Computed properties of Mn2FeNi (P4/mmm)

The starting structure is that of NiMn (P4/mmm), with half of the Ni replaced by Fe in one ordered arrangement.

Structure relaxed by PBEsol in the program Quantum ESPRESSO. Relaxed separately: the machine-learned potential SevenNet-l3i5.

Computing times, on virtual CPUs of a shared server
Method | k-points | One run
PBEsol (Quantum ESPRESSO) | 14×14×7 | 75 s on 8 CPUs
SevenNet-l3i5 | n/a | under 1 s on 1 CPU
One run is the wall time to compute the 4-atom cell from scratch, at fixed geometry with those k-points, plus any analysis of its bands, orbitals and charges, which differs between methods.

The density of states is a broadened average over interpolated bands, and can be 20% or more from the value at the Fermi level itself. The formation energy's elemental references include antiferromagnetic fcc Mn. The Fermi velocity is from interpolated bands, which at times puts it 10 to 20% too low. Bulk Mn2FeNi was computed with parallel spins. At its relaxed geometry under PBEsol, one antiparallel start ends within 15 meV per magnetic atom, so the true order is left open.

The crystal is tetragonal, P4/mmm (No. 123), with a = 2.830 Å, c = 5.597 Å. Its sites are Mn 2g (0, 0, 0.257); Fe 1d (1/2, 1/2, 1/2); Ni 1c (1/2, 1/2, 0).

At 0 K, SevenNet-l3i5 finds it unstable, with imaginary vibration in a supercell of 32 atoms (down to 87i cm⁻¹). In PBEsol it is unstable against its elements.

Property | Method and value
Formation energy (eV/atom) | PBEsol gives 0.099, SevenNet-l3i5 gives 0.007
Spin moment per atom (μB) | PBEsol gives 1.86
Volume per atom (Å³) | PBEsol gives 11.21, SevenNet-l3i5 gives 11.55
Bulk modulus (GPa) | SevenNet-l3i5 gives 154
Density of states at E_F (states/eV per atom) | PBEsol gives 0.99
Mean Fermi velocity (10⁵ m/s) | PBEsol gives 2.3

It has no band gap in PBEsol, and the states at the Fermi level are mainly Mn d and Fe d.